Crystal record: As4NI (P3m1)

This crystal was derived from Bi4NI (P3m1; itself made from Bi2Se by substitution) by replacing Bi by As.

How was it computed?
We optimised the atoms and lattice with plane-wave rev-vdW-DF2 in VASP, keeping the symmetry.

Computing times, on virtual CPUs of a shared server
Method | k-points | One run
rev-vdW-DF2 (VASP) | 10×10×2 | 4 min on 8 CPUs
One run is the wall time to compute the 12-atom cell from scratch, at fixed geometry with those k-points, plus any analysis of its bands, orbitals and charges, which differs between methods.

A machine-learned potential finds that this structure, once disturbed, distorts and gains at least 154 meV per atom. The density of states is a broadened average over interpolated bands, and can be 20% or more from the value at the Fermi level itself.

What does the calculation predict?
Property | rev-vdW-DF2
Volume per atom (Å³) | 21.38
Density of states within 0.4 eV of E_F (states/eV per atom) | 0.33

It has no band gap in rev-vdW-DF2, and the states at the Fermi level are mainly I p, As p and N p. Local-orbital LDA in the program CP2K disagrees on the volume per atom, giving 19.83 Å³.

Where are the atoms?
The crystal is trigonal, P3m1 (No. 156), with a = 3.519 Å, c = 23.928 Å. Its sites are N 1c (2/3, 1/3, 0.2197), 1a (0, 0, 0.6346); I 1b (1/3, 2/3, 0.7742), 1a (0, 0, 0.3589); As 1b (1/3, 2/3, 0.5439), 1c (2/3, 1/3, 0.4851), 1b (1/3, 2/3, 0.2524), 1c (2/3, 1/3, 0.6672), 1b (1/3, 2/3, 0.0713), 1c (2/3, 1/3, 0.9610), 1a (0, 0, 0.1301), 1a (0, 0, 0.9016).